Crystal record: Ba4Mn4Sn3Ge (I4mm)

This crystal was modelled from SrMnSn (P4/nmm) by replacing 25% of the Sn by Ge in an ordered pattern, then replacing Sr by Ba.

Method
Our DFT code relaxed the cell in PBEsol, with our DFT code's soft PAW datasets, plane waves to 420 eV, Gaussian smearing of 0.1 eV. A copy was also relaxed with the hybrid HSE06 (our DFT code).

Computing times, on virtual CPUs of a shared AMD EPYC server
Method | k-points | One run
PBEsol (our DFT code) | 5×5×5 | 3.6 min on 1 CPU
r2SCAN (our DFT code) | 5×5×5 | 1.8 min on 2 CPUs
HSEsol (our DFT code) | 5×5×5 | 1.7 min on 16 CPUs
HSE06 (our DFT code) | 5×5×5 | 1.7 min on 16 CPUs
PBEsol+DMFT (w2dynamics) | 6×6×6 | not given
One run is the wall time to compute the 12-atom cell from scratch, at fixed geometry with those k-points, plus any analysis of its bands, orbitals and charges, which differs between methods. DMFT's k-points and times are for primitive cells, which can have fewer atoms, and one run covers its bands and all the iterations of its loop.

The formation energy's elemental references include antiferromagnetic fcc Mn. HSE06 tends to make a metal's bands too wide and its moments too large, so a GGA is often nearer to measurement. Bulk Ba4Mn4Sn3Ge was computed with parallel spins. At its relaxed geometry under PBEsol, the lower of two antiparallel starts ends about 150 meV per magnetic atom lower, so the moment, gap and stability given are not the ground state's.

Structure
The crystal is tetragonal (I4mm). Its primitive cell in POSCAR format:
Ba4Mn4Sn3Ge
1.0
-4.6868 4.6868 0
-4.6868 -4.6868 0
4.6868 0 7.6097
Mn Ba Ge Sn
4 4 1 3
Direct
0.017 0.017 0.9933
0.4763 0.4763 0.9933
0.017 0.4763 0.9933
0.4763 0.017 0.9933
0.914 0.914 0.3281
0.4193 0.4193 0.3385
0.5875 0.0875 0.675
0.0875 0.5875 0.675
0.1586 0.1586 0.8172
0.67 0.67 0.8401
0.3383 0.8383 0.1765
0.8383 0.3383 0.1765

Properties
Formation energy (eV/atom): PBEsol gives −0.189
Spin moment per atom (μB): PBEsol gives 1.29, HSE06 gives 1.64
Volume per atom (Å³): PBEsol gives 27.86
Bulk modulus (GPa): PBEsol gives 33

It has no band gap in PBEsol. It has none in HSEsol or HSE06 either. r2SCAN in our DFT code disagrees on the formation energy, giving −0.488 eV/atom. r2SCAN-L in the program VASP has no result, as it failed a test of convergence. Dynamical mean-field theory (PBEsol+DMFT in w2dynamics; U = 6 eV and J = 0.76 eV on Mn d) describes the paramagnet at 600 K. Such results depend on U and J. The paramagnet is a bad metal, in which d electrons of Mn scatter too strongly to form quasiparticles, so it has no mass enhancement. It has unscreened d moments of up to 3.6 μB.

Stability
At 0 K, PBEsol finds no imaginary vibration at the zone centre.